Tetragonal Hf3Zr2C2N3 from first principles

The starting structure is that of HfN (Fm-3m), with 2/5 of the Hf replaced by Zr and 2/5 of the N replaced by C in one ordered arrangement.

The geometry is from r2SCAN (our DFT code, 500 eV cutoff) under symmetry constraints. Values from PBEsol (our DFT code) and the machine-learned potential SevenNet-0 follow a separate relaxation.

Computing times, on virtual CPUs of a shared AMD EPYC server
Method | k-points | One run
r2SCAN (our DFT code) | 9×9×9 | 1.8 min on 1 CPU
r2SCAN (VASP) | 9×9×9 | not given
PBEsol (our DFT code) | 9×9×9 | 64 s on 1 CPU
r2SCAN+SOC (our DFT code) | 9×9×9 | 1.9 min on 2 CPUs
HSE06 (our DFT code) | 9×9×9 | 56 s on 16 CPUs
SevenNet-0 | n/a | under 1 s on 1 CPU
One run is the wall time to compute the 10-atom cell from scratch, at fixed geometry with those k-points, plus any analysis of its bands, orbitals and charges, which differs between methods.

The formation energy's elemental references include diamond-cubic C. The density of states is a broadened average over interpolated bands, and can be 20% or more from the value at the Fermi level itself.

The crystal is tetragonal (I4mm). Its primitive cell in POSCAR format:
Hf3Zr2C2N3
1.0
0 -3.2501 0
-3.2501 0 0
1.625 -1.625 -11.4977
C N Zr Hf
2 3 2 3
Direct
0.9004 0.0996 0.1991
0.6986 0.3014 0.6029
0.2999 0.7001 0.4003
0.1003 0.8997 0.7993
0.5008 0.4992 0.9984
0.9995 0.0005 0.0009
0.7999 0.2001 0.4003
0.3999 0.6001 0.2001
0.2 0.8 0.6
0.6007 0.3993 0.7987

At 0 K, PBEsol finds no imaginary vibration at the zone centre.

Property | r2SCAN | PBEsol | SevenNet-0
Formation energy (eV/atom) | −1.649 | −1.582 | −1.480
Volume per atom (Å³) | 12.15 | 11.90 | 12.28
Bulk modulus (GPa) | n/a | 265 | 243
Density of states at E_F (states/eV per atom) | 0.24 | 0.25 | n/a
Shear modulus (GPa) | n/a | 191 | 119
Debye temperature from elasticity (K) | n/a | 602 | 483
Highest phonon at Γ (cm⁻¹) | n/a | 593 | 596

It has no band gap in r2SCAN, and the states at the Fermi level are mainly Hf d and Zr d. It has none in HSE06 either.